Relaxed structures: Ba2BiSbO6

Biaxial strain was applied to Ba2BiSbO6 in the (10-10) plane. Positive strain is tensile. The atoms and the rest of the lattice relaxed, so that the only stress is the imposed one.

Ba2BiSbO6 (R-3), -1.6% biaxial strain in the (10-10) plane, relaxed in PBEsol:
{"group": "P-1", "cell": {"a": 5.918, "b": 5.922, "c": 5.982, "alpha": 61.92, "beta": 61.81, "gamma": 60.59}, "sites": [["Ba", "2i", 0.2493, 0.2494, 0.2563], ["Bi", "1a", 0, 0, 0], ["O", "2i", 0.2122, 0.7593, 0.3227], ["O", "2i", 0.2853, 0.6652, 0.7971], ["O", "2i", 0.3054, 0.2291, 0.7054], ["Sb", "1h", 0.5, 0.5, 0.5]]}

Ba2BiSbO6 (R-3), -0.8% biaxial strain in the (10-10) plane, relaxed in PBEsol:
{"group": "P-1", "cell": {"a": 5.96, "b": 5.964, "c": 5.993, "alpha": 61.38, "beta": 61.26, "gamma": 60.66}, "sites": [["Ba", "2i", 0.2507, 0.2484, 0.2555], ["Bi", "1a", 0, 0, 0], ["O", "2i", 0.2151, 0.7543, 0.3204], ["O", "2i", 0.2809, 0.6668, 0.7959], ["O", "2i", 0.3088, 0.226, 0.7079], ["Sb", "1h", 0.5, 0.5, 0.5]]}

Ba2BiSbO6 (R-3), +0.8% biaxial strain in the (10-10) plane, relaxed in PBEsol:
{"group": "P-1", "cell": {"a": 6.002, "b": 6.003, "c": 6.041, "alpha": 60.3, "beta": 61.07, "gamma": 60.38}, "sites": [["Ba", "2i", 0.2474, 0.2487, 0.2561], ["Bi", "1a", 0, 0, 0], ["O", "2i", 0.2286, 0.3069, 0.6943], ["O", "2i", 0.2415, 0.7726, 0.6918], ["O", "2i", 0.3352, 0.7345, 0.202], ["Sb", "1h", 0.5, 0.5, 0.5]]}

Ba2BiSbO6 (R-3), +1.6% biaxial strain in the (10-10) plane, relaxed in PBEsol:
{"group": "P-1", "cell": {"a": 5.983, "b": 6.003, "c": 6.01, "alpha": 60.98, "beta": 61.89, "gamma": 61.03}, "sites": [["Ba", "2i", 0.2496, 0.251, 0.2552], ["Bi", "1a", 0, 0, 0], ["O", "2i", 0.2213, 0.3145, 0.7045], ["O", "2i", 0.254, 0.7809, 0.6826], ["O", "2i", 0.3338, 0.7275, 0.2029], ["Sb", "1h", 0.5, 0.5, 0.5]]}

Ba2BiSbO6 (R-3), +1.6% biaxial strain in the (10-10) plane, other dimensions held, relaxed in PBEsol:
{"group": "P-1", "cell": {"a": 6.067, "b": 6.091, "c": 6.091, "alpha": 60.82, "beta": 60.16, "gamma": 60.16}, "sites": [["Ba", "2i", 0.2477, 0.2552, 0.2502], ["Bi", "1a", 0, 0, 0], ["O", "2i", 0.2261, 0.3094, 0.7416], ["O", "2i", 0.2583, 0.7929, 0.6697], ["O", "2i", 0.3169, 0.7026, 0.2207], ["Sb", "1h", 0.5, 0.5, 0.5]]}
